Relaxed structures: SnGe2O6

Films of SnGe2O6 with (001) faces were cut to different thicknesses. Each has the bulk's composition, and bare surfaces. Indices refer to the conventional cell of the ordered crystal (C2/c). The in-plane lattice was held at the bulk's, and all atoms relaxed.

SnGe2O6 (C2/c), relaxed in r2SCAN:
{"group": "C2/c", "cell": {"a": 9.998, "b": 9.057, "c": 5.605, "beta": 109.52}, "sites": [["Ge", "8f", 0.1981, 0.4127, 0.7432], ["O", "8f", 0.1124, 0.0701, 0.1367], ["O", "8f", 0.1308, 0.4912, 0.9616], ["O", "8f", 0.1508, 0.2291, 0.7044], ["Sn", "4e", 0, 0.1014, 0.75]]}

The (001) surface of SnGe2O6 (C2/c), 5.3 Å film, relaxed in r2SCAN:
18
Lattice="6.7454 0.0241 0 -0.6867 6.7104 0 0 0 17.8917" pbc="T T F"
O 0.2 0.201 6.792
O 1.529 4.713 6.776
O 3.233 0.605 6.966
Ge 1.093 6.407 7.26
Ge 2.863 4.112 7.729
O 4.276 5.018 7.653
Sn 5.137 0.359 7.772
O 5.059 2.327 8.173
O 2.134 3.022 8.822
O 1.155 6.204 9.07
O 5.662 0.213 9.718
Sn 5.585 2.181 10.119
O 5.759 4.232 10.238
Ge 0.427 5.114 10.163
Ge 2.197 2.819 10.631
O 0.744 1.911 10.925
O 3.776 2.314 11.1
O 1.761 4.513 11.115

The (001) surface of SnGe2O6 (C2/c), 5.3 Å film, relaxed in PBEsol:
18
Lattice="6.7566 0.0001 0 -0.7117 6.719 0 0 0 17.8917" pbc="T T F"
O 1.468 4.72 6.734
O 0.183 0.221 6.779
O 3.223 0.621 6.949
Ge 1.052 6.423 7.246
O 4.252 5.006 7.644
Ge 2.795 4.153 7.73
Sn 5.127 0.348 7.777
O 5.071 2.323 8.169
O 2.068 3.046 8.826
O 1.194 6.176 9.065
O 5.66 0.181 9.722
Sn 5.603 2.156 10.115
O 5.767 4.217 10.247
Ge 0.467 5.07 10.162
Ge 2.21 2.8 10.645
O 0.751 1.883 10.942
O 3.791 2.282 11.113
O 1.794 4.503 11.158

The (001) surface of SnGe2O6 (C2/c), 7.9 Å film, relaxed in r2SCAN:
27
Lattice="6.7454 0.0241 0 -0.6867 6.7104 0 0 0 20.5407" pbc="T T F"
O 0.56 0.119 6.829
O 2.123 4.252 6.81
O 3.326 0.239 7.273
O 4.843 4.925 7.278
Ge 1.281 5.818 7.371
Sn 5.333 0.195 7.524
Ge 3.634 3.769 7.71
O 4.799 2.298 8.134
O 0.687 5.234 8.923
O 3.123 4.101 9.33
O 5.679 0.186 9.538
O 0.817 2.302 9.827
Ge -0.522 5.607 10.1
Sn 5.602 2.234 10.27
Ge 2.169 3.185 10.441
O 5.487 4.193 10.714
O 3.557 2.095 11.003
O 0.288 6.652 11.21
O 1.671 4.349 11.618
O 5.751 1.443 12.407
Ge 0.591 0.415 12.83
Sn 3.603 1.752 13.016
Ge 2.189 5.001 13.17
O 1.612 1.739 13.263
O 3.171 6.471 13.268
O 3.343 3.707 13.712
O 0.543 5.673 13.73

The (001) surface of SnGe2O6 (C2/c), 7.9 Å film, relaxed in PBEsol:
27
Lattice="6.7566 0.0001 0 -0.7117 6.719 0 0 0 20.5407" pbc="T T F"
O 0.592 0.108 6.826
O 2.121 4.217 6.805
O 4.871 4.88 7.246
O 3.348 0.226 7.257
Ge 1.282 5.793 7.375
Sn 5.362 0.142 7.527
Ge 3.639 3.745 7.716
O 4.803 2.268 8.155
O 0.691 5.19 8.934
O 3.147 4.128 9.345
O 5.692 0.144 9.544
O 0.81 2.302 9.784
Ge -0.523 5.605 10.11
Sn 5.604 2.217 10.27
Ge 2.151 3.199 10.43
O 5.482 4.177 10.757
O 3.534 2.085 10.997
O 0.295 6.694 11.196
O 1.61 4.363 11.607
O 5.739 1.426 12.386
Ge 0.574 0.423 12.825
Sn 3.567 1.758 13.014
Ge 2.147 5.014 13.165
O 1.573 1.768 13.295
O 3.15 6.483 13.284
O 3.323 3.729 13.714
O 0.492 5.682 13.736

The (001) surface of SnGe2O6 (C2/c), 10.6 Å film, relaxed in r2SCAN:
36
Lattice="6.7454 0.0241 0 -0.6867 6.7104 0 0 0 23.1897" pbc="T T F"
O 0.536 0.136 6.806
O 2.078 4.31 6.837
O 3.332 0.291 7.232
O 4.813 4.949 7.317
Ge 1.273 5.894 7.389
Sn 5.331 0.22 7.53
Ge 3.585 3.808 7.721
O 4.784 2.334 8.095
O 0.77 5.44 9.007
O 3.061 4.013 9.354
O 5.685 0.243 9.543
O 0.778 2.182 9.777
Ge -0.511 5.716 10.14
Sn 5.53 2.339 10.156
Ge 2.158 2.992 10.418
O 5.46 4.271 10.583
O 3.556 1.996 10.994
O 0.297 6.488 11.466
O 1.608 3.983 11.723
O 5.782 1.789 12.195
O 3.191 6.224 12.607
Ge 0.434 0.769 12.771
Sn 3.807 1.446 13.033
Ge 2.416 4.756 13.049
O 1.814 1.579 13.413
O 3.652 3.542 13.647
O 5.589 6.483 13.836
O 1.135 5.032 14.182
O 4.553 1.451 15.095
Ge 5.065 6.687 15.469
Sn 4.007 3.565 15.66
Ge 0.632 4.578 15.801
O 3.837 5.546 15.873
O 6.005 3.494 15.958
O 2.056 3.625 16.383
O -0.173 6.161 16.353

The (001) surface of SnGe2O6 (C2/c), 10.6 Å film, relaxed in PBEsol:
36
Lattice="6.7566 0.0001 0 -0.7117 6.719 0 0 0 23.1897" pbc="T T F"
O 0.553 0.14 6.795
O 2.069 4.291 6.823
O 3.34 0.291 7.215
O 4.829 4.922 7.298
Ge 1.259 5.882 7.385
Sn 5.346 0.188 7.526
Ge 3.577 3.796 7.722
O 4.785 2.316 8.099
O 0.759 5.397 9.007
O 3.073 4.03 9.371
O 5.686 0.216 9.545
O 0.774 2.172 9.75
Ge -0.528 5.724 10.137
Sn 5.535 2.331 10.154
Ge 2.149 2.99 10.422
O 5.447 4.261 10.624
O 3.553 1.982 10.994
O 0.309 6.509 11.453
O 1.562 3.965 11.737
O 5.786 1.774 12.196
O 3.181 6.213 12.565
Ge 0.433 0.765 12.768
Sn 3.804 1.425 13.035
Ge 2.399 4.751 13.053
O 1.808 1.583 13.439
O 3.653 3.539 13.645
O 5.555 6.444 13.819
O 1.112 5.078 14.182
O 4.554 1.439 15.091
Ge 5.05 6.679 15.468
Sn 3.994 3.567 15.664
Ge 0.612 4.593 15.805
O 3.799 5.553 15.892
O 6 3.464 15.975
O 2.029 3.616 16.395
O -0.198 6.183 16.367
